Computed properties of W4Al4Bi3Sb (Imm2)

This crystal was modelled from WAlBi (I4mm; itself made from WSi2 by substitution) by replacing 25% of the Bi by Sb in an ordered pattern.

The geometry is from PBE (VASP, 450 eV cutoff) under symmetry constraints. Values from the machine-learned potential PET-OMat-S follow a separate relaxation.

Computing times, on virtual CPUs of a shared server
Method | k-points | One run
PBE (VASP) | 7×7×7 | 3.8 min on 4 CPUs
PET-OMat-S | n/a | under 1 s on 1 CPU
One run is the wall time to compute the 12-atom cell from scratch, at fixed geometry with those k-points, plus any analysis of its bands, orbitals and charges, which differs between methods.

The density of states is a broadened average over interpolated bands, and can be 20% or more from the value at the Fermi level itself.

{"space_group": "Imm2 (No. 44)", "abc_angstrom": [4.974, 9.954, 8.975], "angles": [90, 90, 90], "sites": [["Al", "4d", 0, 0.2479, 0.3463], ["Al", "2b", 0.5, 0, 0.3427], ["Al", "2a", 0, 0, 0.8528], ["W", "2a", 0, 0, 0.4815], ["W", "2b", 0, 0.5, 0.4947], ["W", "4d", 0, 0.2463, 0.9928], ["Sb", "2a", 0, 0, 0.1615], ["Bi", "2b", 0, 0.5, 0.1616], ["Bi", "4d", 0, 0.2488, 0.6634]]}

At 0 K, PET-OMat-S finds no imaginary vibration in a supercell of 24 atoms. In PBE it is unstable against its elements.

Property | Method and value
Formation energy (eV/atom) | PBE gives 0.395, PET-OMat-S gives 0.406
Volume per atom (Å³) | PBE gives 18.52, PET-OMat-S gives 18.56
Bulk modulus (GPa) | PET-OMat-S gives 130
Density of states within 0.4 eV of E_F (states/eV per atom) | PBE gives 0.31

It has no band gap in PBE, and the states at the Fermi level are mainly W d.